Relaxed structures: MoWS4

Sheets with different numbers of (100) layers were taken from layered MoWS4, stacked as in the bulk. Indices refer to the conventional cell of the ordered crystal (C2/m). On the hexagonal axes of the simpler crystal in which Mo and W aren't told apart, (100) is of the type {0001}. Each sheet stands free in vacuum, and its atoms and in-plane lattice relaxed.

A sheet of MoWS4 (C2/m), 3 layers, relaxed in PBE+D3(BJ):
18
Lattice="3.1543 0 0 0 5.4638 0 0 0 28.2524" pbc="T T F"
S 0 1.822 6.487
S 1.577 4.553 6.487
Mo 1.577 0.916 8.059
W 0 3.638 8.059
S 0 1.822 9.629
S 1.577 4.554 9.629
S 1.577 0.909 12.556
S 0 3.641 12.557
Mo 0 1.815 14.126
W 1.577 4.557 14.126
S 1.577 0.909 15.696
S 0 3.642 15.695
S 0 1.82 18.624
S 1.577 4.553 18.623
W 1.577 0.904 20.194
Mo 0 3.646 20.194
S 0 1.82 21.765
S 1.577 4.553 21.766
